Relaxed structures: InGaO3

One point defect at a time was put into InGaO3: O vacancy (site 1 of 3); Li interstitial. The perfect cell has 30 atoms. Its lattice was held, and the atoms relaxed.

A neutral O vacancy (site 1 of 3) in InGaO3 (C2/m), 30-atom cell, relaxed in PBE:
29
Lattice="-1.3832 -3.2646 5.9273 -5.2169 -1.6323 -6.0824 6.6001 -4.8969 0.155" pbc="T T T"
O 0.784 -4.924 -4.482
In -3.627 -3.257 -4.165
O -1.477 -3.221 -3.407
O -3.734 -4.898 -2.646
O 2.863 -6.507 -2.454
In -1.569 -4.89 -1.938
In -1.615 -1.557 -1.775
O 0.569 -8.177 -1.488
O 0.565 -4.889 -1.495
Ga -5.099 -4.9 -1.336
Ga 1.45 -6.529 -1.191
Ga 1.465 -3.257 -1.181
O -1.943 -6.535 -0.606
O -1.954 -3.277 -0.573
O -4.621 -4.894 0.448
O 1.972 -6.533 0.587
O 2.001 -3.267 0.591
Ga 5.057 -4.923 1.138
Ga -1.495 -6.534 1.203
Ga -1.465 -3.276 1.217
O -0.553 -4.911 1.495
O -0.563 -1.631 1.473
In 1.55 -8.166 1.906
In 1.596 -4.901 1.91
O -2.864 -3.268 2.517
O 3.752 -4.916 2.602
O 1.483 -6.55 3.461
In 3.648 -6.537 4.171
O -0.814 -4.885 4.447

A neutral Li interstitial in InGaO3 (C2/m), 30-atom cell, relaxed in PBE:
31
Lattice="-1.3832 -3.2646 5.9273 -5.2169 -1.6323 -6.0824 6.6001 -4.8969 0.155" pbc="T T T"
O 0.832 -4.908 -4.379
In -3.637 -3.286 -4.115
O -1.441 -3.22 -3.467
O 2.87 -6.555 -2.464
O -3.734 -4.898 -2.535
In -1.344 -4.88 -2.065
In -1.633 -1.665 -1.849
O 0.502 -8.122 -1.486
Ga -5.296 -4.903 -1.418
O 0.671 -4.89 -1.441
Ga 1.511 -6.553 -1.144
Ga 1.527 -3.237 -1.136
O -1.944 -6.403 -0.554
O -1.982 -3.386 -0.541
O 4.636 -4.899 -0.41
Li -3.072 -4.912 -0.22
O -4.747 -4.905 0.403
O 1.995 -6.55 0.631
O 2.046 -3.237 0.634
Ga -1.364 -6.517 1.223
Ga -1.434 -3.255 1.258
Ga 5.154 -4.913 1.354
O -0.496 -4.875 1.541
O -0.536 -1.637 1.502
In 1.636 -4.881 1.931
In 1.597 -8.16 1.96
O -2.853 -3.286 2.517
O 3.774 -4.917 2.649
O 1.496 -6.501 3.474
In 3.581 -6.504 4.228
O -0.883 -4.948 4.457
